Relaxed structures: In4NPAs2

In In4NPAs2, one In atom in 16 (next to 1 N) was replaced by Al or Sn. All runs used one cell of 32 atoms, in which the atoms and the lattice relaxed.

In4NPAs2 (Pmm2), relaxed in r2SCAN+D3(BJ)-ATM:
{"group": "Pmm2", "cell": {"a": 4.064, "b": 8.205, "c": 5.705}, "sites": [["As", "2g", 0, 0.268, 0.248], ["In", "1a", 0, 0, 0.0135], ["In", "1b", 0, 0.5, 0.9347], ["In", "2h", 0.5, 0.2787, 0.5301], ["N", "1d", 0.5, 0.5, 0.7473], ["P", "1c", 0.5, 0, 0.7483]]}

Al substituting for In (next to 1 N) in In4NPAs2 (Pmm2), 1 in 16, relaxed in r2SCAN:
32
Lattice="-8.1314 -0.0086 -5.6909 8.1314 -0.0086 -5.6909 0 -8.1665 5.6786" pbc="T T T"
As -0.014 -5.997 -7.126
As 0.007 -2.215 -7.09
In -4.068 -4.119 -5.349
In -0.006 -4.137 -5.301
In 4.072 -4.137 -5.301
N -6.099 -4.077 -4.267
N -2.04 -4.107 -4.26
P 2.033 -0.036 -4.252
P 2.033 -8.032 -4.172
N 2.033 -4.251 -4.15
Al 2.033 -5.81 -3.073
In -1.994 -5.919 -3.008
In 6.059 -5.919 -3.008
In -2.039 -2.283 -3.024
In 2.033 -2.342 -2.991
In 6.104 -2.283 -3.024
In -6.099 -2.25 -3.025
As 0.138 -5.973 -1.519
As 3.927 -5.973 -1.519
As -4.051 -5.988 -1.435
As -4.073 -2.207 -1.399
As -0.007 -2.17 -1.4
As 4.072 -2.17 -1.4
In 0.023 -8.151 -0.122
In 4.042 -8.151 -0.122
In -8.096 -8.154 -0.049
In -4.101 -8.154 -0.049
In 0.003 -4.11 0.341
P -2.017 -8.168 1.395
P 6.083 -8.168 1.395
N -2.025 -4.099 1.431
In 2.033 -5.891 2.66

Al substituting for In (next to 1 N) in In4NPAs2 (Pmm2), 1 in 16, relaxed in PBEsol:
32
Lattice="-8.0966 -0.0082 -5.6743 8.0966 -0.0082 -5.6743 0 -8.1322 5.6626" pbc="T T T"
As -0.013 -5.968 -7.105
As 0.005 -2.209 -7.069
In -4.049 -4.101 -5.326
In -0.005 -4.118 -5.279
In 4.053 -4.118 -5.279
N -6.072 -4.059 -4.258
P 2.024 -8.005 -4.154
N -2.032 -4.09 -4.248
P 2.024 -0.036 -4.238
N 2.024 -4.222 -4.149
Al 2.024 -5.785 -3.074
In -1.983 -5.894 -2.998
In 6.031 -5.894 -2.998
In -2.03 -2.272 -3.019
In 2.024 -2.33 -2.983
In 6.079 -2.272 -3.019
In -6.072 -2.244 -3.016
As 0.141 -5.944 -1.511
As 3.907 -5.944 -1.511
As -4.035 -5.959 -1.431
As -4.054 -2.201 -1.395
As -0.009 -2.164 -1.396
As 4.057 -2.164 -1.396
In 0.024 -8.117 -0.122
In 4.025 -8.117 -0.122
In -8.06 -8.119 -0.048
In -4.085 -8.119 -0.048
In 0.001 -4.093 0.348
P -2.008 -8.133 1.392
P 6.056 -8.133 1.392
N -2.016 -4.082 1.426
In 2.024 -5.867 2.648

Al substituting for In (next to 1 N) in In4NPAs2 (Pmm2), 1 in 16, relaxed in r2SCAN+D3(BJ)-ATM:
32
Lattice="-8.102 -0.0086 -5.6683 8.102 -0.0086 -5.6683 0 -8.1397 5.656" pbc="T T T"
As -0.014 -5.975 -7.097
As 0.007 -2.209 -7.062
In -4.052 -4.107 -5.325
In -0.004 -4.122 -5.277
In 4.055 -4.122 -5.277
N -6.076 -4.063 -4.253
P 2.025 -8.005 -4.152
N -2.033 -4.094 -4.244
P 2.025 -0.036 -4.233
N 2.025 -4.237 -4.136
Al 2.025 -5.793 -3.062
In -1.986 -5.901 -2.996
In 6.037 -5.901 -2.996
In -2.032 -2.274 -3.013
In 2.025 -2.333 -2.981
In 6.083 -2.274 -3.013
In -6.076 -2.24 -3.016
As 0.139 -5.952 -1.512
As 3.912 -5.952 -1.512
As -4.037 -5.966 -1.429
As -4.058 -2.201 -1.393
As -0.007 -2.165 -1.394
As 4.058 -2.165 -1.394
In -8.066 -8.127 -0.051
In -4.087 -8.127 -0.051
In 0.023 -8.124 -0.123
In 4.028 -8.124 -0.123
In 0.001 -4.098 0.343
P -2.01 -8.141 1.39
P 6.061 -8.141 1.39
N -2.018 -4.086 1.424
In 2.025 -5.873 2.648

Sn substituting for In (next to 1 N) in In4NPAs2 (Pmm2), 1 in 16, relaxed in r2SCAN:
32
Lattice="-8.1878 -0.001 -5.7366 8.1878 -0.001 -5.7366 0 -8.2235 5.7351" pbc="T T T"
As -0.011 -6.005 -7.169
As -0.003 -2.217 -7.154
In 0.015 -0.012 -5.81
In 4.079 -0.012 -5.81
In -4.118 -4.086 -5.333
In -0.042 -4.122 -5.339
In 4.136 -4.122 -5.339
P 2.047 -8.206 -4.304
N -6.141 -4.105 -4.28
N -2.073 -4.109 -4.293
P -2.042 0 -4.311
P 2.047 -0.003 -4.292
P 6.136 0 -4.311
N 2.047 -4.186 -4.247
In -2.065 -5.936 -3.078
Sn 2.047 -5.942 -3.03
In -6.141 -2.304 -3.012
In -2.05 -2.294 -3.043
In 2.047 -2.301 -3.038
In 6.144 -2.294 -3.043
As -4.083 -6.004 -1.433
As -0.008 -6.008 -1.439
As 4.102 -6.008 -1.439
As -4.091 -2.216 -1.417
As 0.002 -2.207 -1.428
As 4.091 -2.207 -1.428
In -4.077 -8.211 -0.095
In 0.025 -4.085 0.404
N -2.021 -4.108 1.443
In -2.029 -5.935 2.659
In 2.047 -5.927 2.699
In -0.017 -8.21 5.641

Sn substituting for In (next to 1 N) in In4NPAs2 (Pmm2), 1 in 16, relaxed in PBEsol:
32
Lattice="-8.1513 -0.0016 -5.7212 8.1513 -0.0016 -5.7212 0 -8.1814 5.7189" pbc="T T T"
As -0.011 -5.969 -7.151
As -0.003 -2.211 -7.134
In 0.016 -0.012 -5.796
In 4.06 -0.012 -5.796
In -4.101 -4.064 -5.314
In -0.038 -4.102 -5.316
In 4.114 -4.102 -5.316
P 2.038 -8.171 -4.296
N -6.114 -4.085 -4.272
N -2.064 -4.088 -4.286
P -2.033 -0.003 -4.3
P 2.038 -0.003 -4.279
P 6.108 -0.003 -4.3
N 2.038 -4.163 -4.242
In -2.057 -5.908 -3.075
Sn 2.038 -5.917 -3.018
In -6.114 -2.291 -3.005
In -2.041 -2.283 -3.036
In 2.038 -2.291 -3.034
In 6.117 -2.283 -3.036
As -4.065 -5.968 -1.429
As -0.017 -5.973 -1.433
As 4.093 -5.973 -1.433
As -4.072 -2.209 -1.413
As 0.003 -2.199 -1.425
As 4.073 -2.199 -1.425
In -4.059 -8.169 -0.097
In 0.025 -4.062 0.408
N -2.012 -4.087 1.435
In -2.018 -5.907 2.646
In 2.038 -5.898 2.69
In -0.016 -8.167 5.625

Sn substituting for In (next to 1 N) in In4NPAs2 (Pmm2), 1 in 16, relaxed in r2SCAN+D3(BJ)-ATM:
32
Lattice="-8.1584 -0.0009 -5.7126 8.1584 -0.0009 -5.7126 0 -8.1968 5.7113" pbc="T T T"
As -0.011 -5.983 -7.138
As -0.003 -2.212 -7.123
In 0.014 -0.012 -5.788
In 4.065 -0.012 -5.788
In -4.103 -4.072 -5.307
In -0.04 -4.108 -5.312
In 4.119 -4.108 -5.312
P 2.04 -8.181 -4.285
N -6.119 -4.092 -4.264
N -2.065 -4.096 -4.278
P -2.035 -0.001 -4.292
P 2.04 -0.002 -4.273
P 6.114 -0.001 -4.292
N 2.04 -4.172 -4.232
In -2.058 -5.918 -3.066
Sn 2.04 -5.925 -3.017
In -6.119 -2.294 -3.001
In -2.042 -2.285 -3.031
In 2.04 -2.291 -3.028
In 6.122 -2.285 -3.031
As -4.069 -5.982 -1.425
As -0.009 -5.987 -1.432
As 4.088 -5.987 -1.432
As -4.076 -2.211 -1.41
As 0.003 -2.202 -1.422
As 4.076 -2.202 -1.422
In -4.063 -8.185 -0.097
In 0.024 -4.072 0.405
N -2.014 -4.095 1.435
In -2.022 -5.917 2.646
In 2.04 -5.909 2.687
In -0.016 -8.184 5.615
